Relaxed structures: Ba2CoSi2O7

One point defect at a time was put into Ba2CoSi2O7: Ba vacancy; H interstitial. The perfect cell has 24 atoms. Its lattice was held, and the atoms relaxed.

Ba2CoSi2O7 (C2/c), spin-polarized, relaxed in r2SCAN+rVV10:
{"group": "C2/c", "cell": {"a": 8.434, "b": 10.681, "c": 8.446, "beta": 111.98}, "sites": [["Ba", "8f", 0.2259, 0.042, 0.973], ["Co", "4e", 0, 0.2579, 0.25], ["O", "4e", 0, 0.3336, 0.75], ["O", "8f", 0.0264, 0.3537, 0.4554], ["O", "8f", 0.1102, 0.1322, 0.6324], ["O", "8f", 0.1981, 0.1561, 0.261], ["Si", "8f", 0.1139, 0.2823, 0.638]]}

A neutral Ba vacancy in Ba2CoSi2O7 (C2/c), 24-atom cell, spin-polarized, relaxed in HSE06:
23
Lattice="4.2364 -5.3747 0.0046 4.2364 5.3747 0.0046 -3.0875 0 7.9041" pbc="T T T"
Ba 6.614 -0.452 0.186
O 3.938 -1.816 0.363
Si 4.736 2.414 1.162
O 4.611 3.986 1.191
O 6.123 1.807 1.841
Co 3.48 -2.561 1.978
O 3.515 1.779 2.122
O 0.798 1.813 2.274
Si 2.181 2.399 2.916
O 2.21 3.995 2.934
O 3.12 -1.592 3.552
Ba 0.434 -0.423 3.732
Ba 4.982 0.434 4.213
O 2.294 1.692 4.407
O 3.126 -3.988 4.716
Si 3.21 -2.439 4.983
O 4.542 -1.855 5.748
O 1.906 -1.871 5.868
O -0.712 -1.708 6.048
Co 1.983 2.632 6.013
O 4.646 1.38 6.674
Si 0.589 -2.418 6.768
O 1.62 1.735 7.573

A neutral Ba vacancy in Ba2CoSi2O7 (C2/c), 24-atom cell, spin-polarized, relaxed in PBEsol:
23
Lattice="4.2123 -5.3366 -0.0251 4.2123 5.3366 -0.0251 -3.1251 0 7.8253" pbc="T T T"
Ba 6.56 -0.45 0.137
O 3.924 -1.724 0.355
Si 4.697 2.364 1.105
O 4.583 3.946 1.12
O 6.083 1.741 1.795
Co 3.435 -2.541 1.929
O 3.479 1.723 2.07
O 0.764 1.755 2.202
Si 2.144 2.363 2.857
O 2.178 3.968 2.867
O 3.063 -1.541 3.479
Ba 0.413 -0.425 3.673
Ba 4.936 0.423 4.133
O 2.261 1.636 4.348
O 3.09 -3.967 4.649
Si 3.171 -2.408 4.905
O 4.499 -1.797 5.676
O 1.863 -1.822 5.791
O -0.761 -1.63 5.941
Co 1.951 2.61 5.934
O 4.547 1.395 6.572
Si 0.531 -2.359 6.687
O 1.529 1.649 7.441

A neutral Ba vacancy in Ba2CoSi2O7 (C2/c), 24-atom cell, spin-polarized, relaxed in r2SCAN:
23
Lattice="4.2346 -5.3735 -0.0107 4.2346 5.3735 -0.0107 -3.1145 0 7.8846" pbc="T T T"
Ba 6.596 -0.463 0.163
O 3.931 -1.778 0.356
Si 4.728 2.398 1.134
O 4.624 3.973 1.151
O 6.109 1.784 1.825
Co 3.462 -2.558 1.959
O 3.499 1.773 2.089
O 0.786 1.799 2.241
Si 2.167 2.392 2.887
O 2.196 3.989 2.903
O 3.095 -1.583 3.533
Ba 0.43 -0.43 3.712
Ba 4.969 0.435 4.183
O 2.287 1.681 4.377
O 3.122 -3.985 4.7
Si 3.197 -2.434 4.963
O 4.526 -1.838 5.725
O 1.89 -1.866 5.849
O -0.732 -1.68 6.011
Co 1.972 2.629 5.988
O 4.607 1.4 6.648
Si 0.562 -2.397 6.745
O 1.579 1.703 7.53

A neutral Ba vacancy in Ba2CoSi2O7 (C2/c), 24-atom cell, spin-polarized, relaxed in r2SCAN+rVV10:
23
Lattice="4.2169 -5.3405 -0.0214 4.2169 5.3405 -0.0214 -3.1217 0 7.8483" pbc="T T T"
Ba 6.567 -0.467 0.148
O 3.914 -1.726 0.355
Si 4.706 2.361 1.11
O 4.619 3.938 1.121
O 6.083 1.75 1.809
Co 3.435 -2.534 1.937
O 3.475 1.743 2.06
O 0.766 1.77 2.204
Si 2.144 2.363 2.855
O 2.172 3.96 2.87
O 3.068 -1.561 3.506
Ba 0.419 -0.438 3.686
Ba 4.943 0.438 4.155
O 2.269 1.655 4.346
O 3.109 -3.961 4.679
Si 3.177 -2.409 4.935
O 4.505 -1.81 5.694
O 1.871 -1.836 5.819
O -0.752 -1.642 5.969
Co 1.957 2.605 5.952
O 4.559 1.41 6.613
Si 0.538 -2.354 6.713
O 1.544 1.66 7.473

A neutral H interstitial in Ba2CoSi2O7 (C2/c), 24-atom cell, spin-polarized, relaxed in HSE06:
25
Lattice="4.2364 -5.3747 0.0046 4.2364 5.3747 0.0046 -3.0875 0 7.9041" pbc="T T T"
Ba 6.553 -0.406 0.292
O 3.702 -1.826 0.512
Si 4.709 2.273 0.988
O 4.851 3.884 0.973
H 4.445 -2.893 1.505
O 3.228 1.906 1.662
O 5.816 1.554 1.91
O 0.74 1.838 2.055
Co 2.532 -1.924 2.201
Si 2.117 2.446 2.761
O 2.178 4.03 2.879
Ba 0.353 -0.333 3.753
O 2.819 -1.417 3.985
O 2.331 1.633 4.134
Ba 4.864 0.464 4.171
O 3.238 -3.934 5.051
Si 3.272 -2.341 5.232
O 4.667 -1.706 5.775
Co 2.051 2.583 5.857
O -0.445 -1.794 5.973
O 2.18 -1.964 6.43
O 0.67 -4.084 6.855
Si 0.684 -2.482 6.944
O 1.579 1.529 7.446
Ba -1.044 0.349 7.594

A neutral H interstitial in Ba2CoSi2O7 (C2/c), 24-atom cell, spin-polarized, relaxed in PBEsol:
25
Lattice="4.2123 -5.3366 -0.0251 4.2123 5.3366 -0.0251 -3.1251 0 7.8253" pbc="T T T"
Ba 6.537 -0.416 0.221
O 3.64 -1.823 0.502
Si 4.706 2.241 0.96
O 4.835 3.866 0.963
H 4.388 -2.849 1.401
O 3.278 1.824 1.722
O 5.895 1.547 1.824
O 0.75 1.801 1.95
Co 2.48 -1.91 2.157
Si 2.09 2.417 2.732
O 2.143 4.014 2.809
Ba 0.324 -0.317 3.691
O 2.81 -1.371 3.877
Ba 4.809 0.478 4.068
O 2.261 1.603 4.121
O 3.151 -3.914 4.957
Si 3.211 -2.317 5.146
O 4.589 -1.665 5.739
Co 1.975 2.577 5.8
O -0.519 -1.76 5.852
O 2.088 -1.912 6.32
O 0.618 -4.076 6.738
Si 0.595 -2.468 6.83
O 1.467 1.488 7.34
Ba -1.095 0.35 7.514

A neutral H interstitial in Ba2CoSi2O7 (C2/c), 24-atom cell, spin-polarized, relaxed in r2SCAN:
25
Lattice="4.2346 -5.3735 -0.0107 4.2346 5.3735 -0.0107 -3.1145 0 7.8846" pbc="T T T"
Ba 6.547 -0.439 0.245
O 3.706 -1.82 0.485
Si 4.731 2.253 0.992
O 4.855 3.867 0.965
H 4.456 -2.9 1.455
O 5.915 1.558 1.839
O 3.308 1.858 1.77
O 0.779 1.814 1.986
Co 2.531 -1.897 2.175
Si 2.115 2.428 2.77
O 2.159 4.016 2.859
Ba 0.34 -0.343 3.746
O 2.873 -1.384 3.918
Ba 4.857 0.491 4.116
O 2.262 1.624 4.159
O 3.207 -3.914 5.007
Si 3.243 -2.321 5.186
O 4.614 -1.689 5.801
O -0.528 -1.794 5.946
Co 1.982 2.582 5.862
O 2.088 -1.92 6.316
O 0.634 -4.078 6.809
Si 0.626 -2.475 6.891
O 1.494 1.51 7.431
Ba -1.08 0.359 7.588

A neutral H interstitial in Ba2CoSi2O7 (C2/c), 24-atom cell, spin-polarized, relaxed in r2SCAN+rVV10:
25
Lattice="4.2169 -5.3405 -0.0214 4.2169 5.3405 -0.0214 -3.1217 0 7.8483" pbc="T T T"
Ba 6.519 -0.446 0.233
O 3.693 -1.791 0.47
Si 4.717 2.232 0.982
O 4.83 3.847 0.95
H 4.422 -2.887 1.424
O 5.912 1.551 1.822
O 3.303 1.833 1.774
O 0.768 1.785 1.95
Co 2.531 -1.864 2.148
Si 2.091 2.4 2.753
O 2.127 3.987 2.843
Ba 0.321 -0.351 3.713
O 2.861 -1.354 3.886
Ba 4.83 0.5 4.083
O 2.229 1.595 4.14
O 3.186 -3.89 4.964
Si 3.224 -2.299 5.148
O 4.587 -1.668 5.778
Co 1.957 2.557 5.832
O -0.55 -1.773 5.897
O 2.06 -1.903 6.268
O 0.603 -4.054 6.768
Si 0.6 -2.452 6.844
O 1.462 1.482 7.391
Ba -1.102 0.365 7.543
